Relaxed structures: MgHgZnSe3

Biaxial strain was applied to MgHgZnSe3 in the (11-20) plane. Positive strain is tensile. Indices refer to the conventional cell of the ordered crystal (P3m1). The atoms and the rest of the lattice relaxed, so that the only stress is the imposed one.

MgHgZnSe3 (P3m1), relaxed in HSE06 (our DFT code):
{"group": "P3m1", "cell": {"a": 4.207, "c": 10.287}, "sites": [["Hg", "1c", "2/3", "1/3", 0.6668], ["Mg", "1a", 0, 0, 0.0053], ["Se", "1a", 0, 0, 0.2568], ["Se", "1b", "1/3", "2/3", 0.5679], ["Se", "1c", "2/3", "1/3", 0.9248], ["Zn", "1b", "1/3", "2/3", 0.3284]]}

MgHgZnSe3 (P3m1), relaxed in AM05 (VASP):
{"group": "P3m1", "cell": {"a": 4.195, "c": 10.253}, "sites": [["Hg", "1c", "2/3", "1/3", 0.6661], ["Mg", "1a", 0, 0, 0.0057], ["Se", "1a", 0, 0, 0.2585], ["Se", "1b", "1/3", "2/3", 0.5669], ["Se", "1c", "2/3", "1/3", 0.9244], ["Zn", "1b", "1/3", "2/3", 0.3284]]}

MgHgZnSe3 (P3m1), relaxed in r2SCAN+D4 (our DFT code):
{"group": "P3m1", "cell": {"a": 4.179, "c": 10.244}, "sites": [["Hg", "1c", "2/3", "1/3", 0.6675], ["Mg", "1a", 0, 0, 0.0059], ["Se", "1a", 0, 0, 0.2573], ["Se", "1b", "1/3", "2/3", 0.5657], ["Se", "1c", "2/3", "1/3", 0.9259], ["Zn", "1b", "1/3", "2/3", 0.3277]]}

MgHgZnSe3 (P3m1), -1% biaxial strain in the (11-20) plane, relaxed in HSE06 (our DFT code):
{"group": "Cm", "cell": {"a": 7.215, "b": 4.246, "c": 10.185, "beta": 90.0}, "sites": [["Hg", "2a", 0.1705, 0.5, 0.6663], ["Mg", "2a", 0.0006, 0, 0.0048], ["Se", "2a", 0.1647, 0.5, 0.9258], ["Se", "2a", 0.3334, 0, 0.5683], ["Se", "2a", 0.4979, 0.5, 0.2573], ["Zn", "2a", 0.3328, 0, 0.3275]]}

MgHgZnSe3 (P3m1), -1% biaxial strain in the (11-20) plane, relaxed in PBEsol (our DFT code):
{"group": "Cm", "cell": {"a": 7.162, "b": 4.218, "c": 10.108, "beta": 90.0}, "sites": [["Hg", "2a", 0.1713, 0.5, 0.6656], ["Mg", "2a", 0.0005, 0, 0.0053], ["Se", "2a", 0.1644, 0.5, 0.9253], ["Se", "2a", 0.3339, 0, 0.5671], ["Se", "2a", 0.4974, 0.5, 0.2595], ["Zn", "2a", 0.3324, 0, 0.3272]]}

MgHgZnSe3 (P3m1), -1% biaxial strain in the (11-20) plane, relaxed in r2SCAN (our DFT code):
{"group": "Cm", "cell": {"a": 7.193, "b": 4.235, "c": 10.177, "beta": 90.0}, "sites": [["Hg", "2a", 0.1721, 0.5, 0.6667], ["Mg", "2a", 0.4998, 0.5, 0.0053], ["Se", "2a", 0.1638, 0.5, 0.9267], ["Se", "2a", 0.3344, 0, 0.5664], ["Se", "2a", 0.4976, 0.5, 0.2579], ["Zn", "2a", 0.3324, 0, 0.3271]]}

MgHgZnSe3 (P3m1), -1% biaxial strain in the (11-20) plane, relaxed in AM05 (VASP):
{"group": "Cm", "cell": {"a": 7.194, "b": 4.234, "c": 10.15, "beta": 90.0}, "sites": [["Hg", "2a", 0.1705, 0.5, 0.6656], ["Mg", "2a", 0.001, 0, 0.0052], ["Se", "2a", 0.1651, 0.5, 0.9255], ["Se", "2a", 0.3335, 0, 0.5673], ["Se", "2a", 0.4976, 0.5, 0.259], ["Zn", "2a", 0.3323, 0, 0.3274]]}

MgHgZnSe3 (P3m1), -1% biaxial strain in the (11-20) plane, relaxed in r2SCAN+D4 (our DFT code):
{"group": "Cm", "cell": {"a": 7.166, "b": 4.22, "c": 10.141, "beta": 90.0}, "sites": [["Hg", "2a", 0.1724, 0.5, 0.6669], ["Mg", "2a", 0.4996, 0.5, 0.0053], ["Se", "2a", 0.1635, 0.5, 0.9269], ["Se", "2a", 0.3346, 0, 0.5662], ["Se", "2a", 0.4975, 0.5, 0.2579], ["Zn", "2a", 0.3324, 0, 0.3268]]}

MgHgZnSe3 (P3m1), -1% biaxial strain in the (11-20) plane, relaxed in LDA (CP2K):
{"group": "Cm", "cell": {"a": 7.117, "b": 4.19, "c": 10.04, "beta": 90.0}, "sites": [["Hg", "2a", 0.1715, 0.5, 0.6643], ["Mg", "2a", 0.4999, 0.5, 0.0068], ["Se", "2a", 0.1639, 0.5, 0.9245], ["Se", "2a", 0.3343, 0, 0.5665], ["Se", "2a", 0.4976, 0.5, 0.2611], ["Zn", "2a", 0.3327, 0, 0.3269]]}

MgHgZnSe3 (P3m1), -2% biaxial strain in the (11-20) plane, relaxed in HSE06 (our DFT code):
{"group": "Cm", "cell": {"a": 7.142, "b": 4.287, "c": 10.082, "beta": 90.0}, "sites": [["Hg", "2a", 0.1751, 0.5, 0.6657], ["Mg", "2a", 0.0008, 0, 0.0041], ["Se", "2a", 0.1621, 0.5, 0.9269], ["Se", "2a", 0.334, 0, 0.5688], ["Se", "2a", 0.4956, 0.5, 0.2579], ["Zn", "2a", 0.3322, 0, 0.3266]]}

MgHgZnSe3 (P3m1), -2% biaxial strain in the (11-20) plane, relaxed in PBEsol (our DFT code):
{"group": "Cm", "cell": {"a": 7.09, "b": 4.262, "c": 10.006, "beta": 90.0}, "sites": [["Hg", "2a", 0.1774, 0.5, 0.6651], ["Mg", "2a", 0.0002, 0, 0.0046], ["Se", "2a", 0.161, 0.5, 0.9264], ["Se", "2a", 0.3355, 0, 0.5676], ["Se", "2a", 0.4945, 0.5, 0.2601], ["Zn", "2a", 0.3314, 0, 0.3262]]}

MgHgZnSe3 (P3m1), -2% biaxial strain in the (11-20) plane, relaxed in r2SCAN (our DFT code):
{"group": "Cm", "cell": {"a": 7.121, "b": 4.278, "c": 10.074, "beta": 90.0}, "sites": [["Hg", "2a", 0.1783, 0.5, 0.6661], ["Mg", "2a", 0.4992, 0.5, 0.0046], ["Se", "2a", 0.1602, 0.5, 0.9277], ["Se", "2a", 0.3359, 0, 0.567], ["Se", "2a", 0.4949, 0.5, 0.2585], ["Zn", "2a", 0.3315, 0, 0.3262]]}

MgHgZnSe3 (P3m1), -2% biaxial strain in the (11-20) plane, relaxed in AM05 (VASP):
{"group": "Cm", "cell": {"a": 7.121, "b": 4.275, "c": 10.047, "beta": 90.0}, "sites": [["Hg", "2a", 0.1753, 0.5, 0.6651], ["Mg", "2a", 0.0014, 0, 0.0046], ["Se", "2a", 0.1625, 0.5, 0.9266], ["Se", "2a", 0.3343, 0, 0.5677], ["Se", "2a", 0.495, 0.5, 0.2596], ["Zn", "2a", 0.3315, 0, 0.3264]]}

MgHgZnSe3 (P3m1), -2% biaxial strain in the (11-20) plane, relaxed in r2SCAN+D4 (our DFT code):
{"group": "Cm", "cell": {"a": 7.093, "b": 4.264, "c": 10.038, "beta": 90.0}, "sites": [["Hg", "2a", 0.1794, 0.5, 0.6664], ["Mg", "2a", 0.4986, 0.5, 0.0046], ["Se", "2a", 0.1594, 0.5, 0.9279], ["Se", "2a", 0.3366, 0, 0.5668], ["Se", "2a", 0.4946, 0.5, 0.2585], ["Zn", "2a", 0.3315, 0, 0.3258]]}

MgHgZnSe3 (P3m1), -3% biaxial strain in the (11-20) plane, relaxed in HSE06 (our DFT code):
{"group": "Cm", "cell": {"a": 7.069, "b": 4.329, "c": 9.979, "beta": 90.0}, "sites": [["Hg", "2a", 0.1807, 0.5, 0.6652], ["Mg", "2a", 0.0006, 0, 0.0034], ["Se", "2a", 0.1588, 0.5, 0.928], ["Se", "2a", 0.3352, 0, 0.5694], ["Se", "2a", 0.493, 0.5, 0.2585], ["Zn", "2a", 0.3317, 0, 0.3256]]}

MgHgZnSe3 (P3m1), -3% biaxial strain in the (11-20) plane, relaxed in PBEsol (our DFT code):
{"group": "Cm", "cell": {"a": 7.017, "b": 4.306, "c": 9.904, "beta": 90.0}, "sites": [["Hg", "2a", 0.1848, 0.5, 0.6646], ["Mg", "2a", 0.4992, 0.5, 0.0038], ["Se", "2a", 0.1566, 0.5, 0.9276], ["Se", "2a", 0.3381, 0, 0.5683], ["Se", "2a", 0.4911, 0.5, 0.2607], ["Zn", "2a", 0.3302, 0, 0.3251]]}

MgHgZnSe3 (P3m1), -3% biaxial strain in the (11-20) plane, relaxed in r2SCAN (our DFT code):
{"group": "Cm", "cell": {"a": 7.048, "b": 4.322, "c": 9.971, "beta": 90.0}, "sites": [["Hg", "2a", 0.1862, 0.5, 0.6656], ["Mg", "2a", 0.4976, 0.5, 0.0038], ["Se", "2a", 0.1553, 0.5, 0.9286], ["Se", "2a", 0.3386, 0, 0.5677], ["Se", "2a", 0.4918, 0.5, 0.2591], ["Zn", "2a", 0.3305, 0, 0.3252]]}

MgHgZnSe3 (P3m1), -3% biaxial strain in the (11-20) plane, relaxed in AM05 (VASP):
{"group": "Cm", "cell": {"a": 7.048, "b": 4.318, "c": 9.945, "beta": 90.0}, "sites": [["Hg", "2a", 0.1808, 0.5, 0.6646], ["Mg", "2a", 0.0012, 0, 0.0038], ["Se", "2a", 0.1591, 0.5, 0.9278], ["Se", "2a", 0.3354, 0, 0.5683], ["Se", "2a", 0.4924, 0.5, 0.2602], ["Zn", "2a", 0.331, 0, 0.3253]]}

MgHgZnSe3 (P3m1), -3% biaxial strain in the (11-20) plane, relaxed in r2SCAN+D4 (our DFT code):
{"group": "Cm", "cell": {"a": 7.021, "b": 4.309, "c": 9.936, "beta": 90.0}, "sites": [["Hg", "2a", 0.188, 0.5, 0.6659], ["Mg", "2a", 0.4965, 0.5, 0.0038], ["Se", "2a", 0.1539, 0.5, 0.9289], ["Se", "2a", 0.3398, 0, 0.5675], ["Se", "2a", 0.4914, 0.5, 0.2592], ["Zn", "2a", 0.3305, 0, 0.3248]]}

MgHgZnSe3 (P3m1), -3% biaxial strain in the (11-20) plane, relaxed in LDA (CP2K):
{"group": "Cm", "cell": {"a": 6.974, "b": 4.28, "c": 9.837, "beta": 90.0}, "sites": [["Hg", "2a", 0.1845, 0.5, 0.6635], ["Mg", "2a", 0.4991, 0.5, 0.0044], ["Se", "2a", 0.1566, 0.5, 0.9269], ["Se", "2a", 0.3382, 0, 0.5681], ["Se", "2a", 0.4911, 0.5, 0.2621], ["Zn", "2a", 0.3305, 0, 0.3251]]}

MgHgZnSe3 (P3m1), -3% biaxial strain in the (11-20) plane, other dimensions held, relaxed in HSE06 (our DFT code):
{"group": "Cm", "cell": {"a": 7.069, "b": 4.208, "c": 9.979, "beta": 90.0}, "sites": [["Hg", "2a", 0.1757, 0.5, 0.6669], ["Mg", "2a", 0.4991, 0.5, 0.0045], ["Se", "2a", 0.1612, 0.5, 0.9276], ["Se", "2a", 0.3355, 0, 0.5678], ["Se", "2a", 0.496, 0.5, 0.2577], ["Zn", "2a", 0.3325, 0, 0.3255]]}

MgHgZnSe3 (P3m1), -3% biaxial strain in the (11-20) plane, other dimensions held, relaxed in PBEsol (our DFT code):
{"group": "Cm", "cell": {"a": 7.017, "b": 4.177, "c": 9.904, "beta": 90.0}, "sites": [["Hg", "2a", 0.1797, 0.5, 0.6664], ["Mg", "2a", 0.4968, 0.5, 0.0052], ["Se", "2a", 0.1587, 0.5, 0.927], ["Se", "2a", 0.3387, 0, 0.5665], ["Se", "2a", 0.4948, 0.5, 0.2599], ["Zn", "2a", 0.3313, 0, 0.325]]}

MgHgZnSe3 (P3m1), -3% biaxial strain in the (11-20) plane, other dimensions held, relaxed in r2SCAN (our DFT code):
{"group": "Cm", "cell": {"a": 7.048, "b": 4.195, "c": 9.971, "beta": 90.0}, "sites": [["Hg", "2a", 0.1811, 0.5, 0.6676], ["Mg", "2a", 0.4955, 0.5, 0.005], ["Se", "2a", 0.1575, 0.5, 0.9282], ["Se", "2a", 0.3394, 0, 0.5659], ["Se", "2a", 0.495, 0.5, 0.2582], ["Zn", "2a", 0.3314, 0, 0.3251]]}

MgHgZnSe3 (P3m1), -3% biaxial strain in the (11-20) plane, other dimensions held, relaxed in AM05 (VASP):
{"group": "Cm", "cell": {"a": 7.048, "b": 4.195, "c": 9.945, "beta": 90.0}, "sites": [["Hg", "2a", 0.1765, 0.5, 0.6664], ["Mg", "2a", 0.4991, 0.5, 0.0051], ["Se", "2a", 0.1611, 0.5, 0.9273], ["Se", "2a", 0.3362, 0, 0.5666], ["Se", "2a", 0.4954, 0.5, 0.2595], ["Zn", "2a", 0.3318, 0, 0.3252]]}

MgHgZnSe3 (P3m1), -3% biaxial strain in the (11-20) plane, other dimensions held, relaxed in r2SCAN+D4 (our DFT code):
{"group": "Cm", "cell": {"a": 7.021, "b": 4.179, "c": 9.936, "beta": 90.0}, "sites": [["Hg", "2a", 0.1826, 0.5, 0.6679], ["Mg", "2a", 0.4945, 0.5, 0.0051], ["Se", "2a", 0.1564, 0.5, 0.9285], ["Se", "2a", 0.3405, 0, 0.5656], ["Se", "2a", 0.4948, 0.5, 0.2582], ["Zn", "2a", 0.3313, 0, 0.3247]]}

MgHgZnSe3 (P3m1), -3% biaxial strain in the (11-20) plane, other dimensions held, relaxed in LDA (CP2K):
{"group": "Cm", "cell": {"a": 6.974, "b": 4.151, "c": 9.837, "beta": 90.0}, "sites": [["Hg", "2a", 0.1805, 0.5, 0.6653], ["Mg", "2a", 0.4963, 0.5, 0.0064], ["Se", "2a", 0.1582, 0.5, 0.9264], ["Se", "2a", 0.3396, 0, 0.5659], ["Se", "2a", 0.4944, 0.5, 0.2613], ["Zn", "2a", 0.331, 0, 0.3247]]}
